Relaxed structures: BaTaO3

The amount of La in strained BaTaO3 was varied, by putting it in place of one Ta atom in cells of 35 and 20 atoms. In each cell the atoms and the lattice normal to the strained plane relaxed.

BaTaO3 (R-3m), under -2% of biaxial strain in the (111) plane, relaxed in PBEsol (VASP):
{"group": "R-3m", "cell": {"a": 5.65, "c": 7.193}, "sites": [["Ba", "3b", 0, 0, 0.5], ["O", "9d", 0, 0.5, 0.5], ["Ta", "3a", 0, 0, 0]]}

BaTaO3 (R-3m), under -2% of biaxial strain in the (111) plane, relaxed in r2SCAN (VASP):
{"group": "R-3m", "cell": {"a": 5.65, "c": 7.261}, "sites": [["Ba", "3b", 0, 0, 0.5], ["O", "9d", 0, 0.5, 0.5], ["Ta", "3a", 0, 0, 0]]}

La substituting for Ta in BaTaO3 (R-3m), under -2% of biaxial strain in the (111) plane, 14.3% La, relaxed in PBEsol (VASP):
{"group": "R-3", "cell": {"a": 14.947, "c": 7.468}, "sites": [["Ba", "3b", 0, 0, 0.5], ["Ba", "18f", 0.0466, 0.2363, 0.1761], ["La", "3a", 0, 0, 0], ["O", "9d", 0, 0.5, 0.5], ["O", "18f", 0.0245, 0.6213, 0.8455], ["O", "18f", 0.0249, 0.1272, 0.8053], ["O", "18f", 0.0711, 0.8521, 0.501], ["Ta", "18f", 0.0508, 0.2443, 0.6578]]}

La substituting for Ta in BaTaO3 (R-3m), under -2% of biaxial strain in the (111) plane, 25% La, relaxed in PBEsol (VASP):
20
Lattice="0.0033 6.5217 2.5588 -5.6529 3.2637 -2.5731 -5.6463 -3.2637 2.5588" pbc="T T T"
Ba -8.534 1.635 -1.138
Ba -5.685 6.57 -1.138
O -7.064 4.077 -0.831
Ta -5.661 0.049 0.012
La -0.175 0.099 0.016
Ta -2.874 4.875 0.012
O -7.062 0.771 1.25
O -4.201 5.728 1.25
O -9.779 0.848 1.315
O -4.243 0.832 1.302
O -8.552 3.251 1.314
Ba -5.705 3.292 1.312
O -2.844 3.256 1.302
O -9.78 5.645 1.332
O -7.093 5.778 1.314
O -5.625 8.042 1.315
Ta -2.9 1.672 2.598
O -7.027 2.372 3.515
O -5.57 4.896 3.515
Ba -8.544 4.931 3.655

La substituting for Ta in BaTaO3 (R-3m), under -2% of biaxial strain in the (111) plane, 25% La, relaxed in r2SCAN (VASP):
20
Lattice="0.0037 6.5214 2.5813 -5.6533 3.2639 -2.5975 -5.6458 -3.2639 2.5813" pbc="T T T"
Ba -8.526 1.637 -1.176
Ba -5.682 6.562 -1.176
O -7.077 4.084 -0.872
Ta -5.663 0.046 0.012
La -0.155 0.087 0.016
Ta -2.873 4.879 0.012
O -7.06 0.774 1.263
O -4.24 0.829 1.31
O -8.546 3.249 1.324
Ba -5.701 3.289 1.316
O -2.84 3.255 1.31
O -9.786 5.648 1.305
O -4.203 5.724 1.263
O -7.089 5.774 1.324
O -9.786 0.846 1.357
O -5.627 8.049 1.357
Ta -2.894 1.669 2.615
O -7.049 2.378 3.568
O -5.586 4.912 3.568
Ba -8.531 4.923 3.711
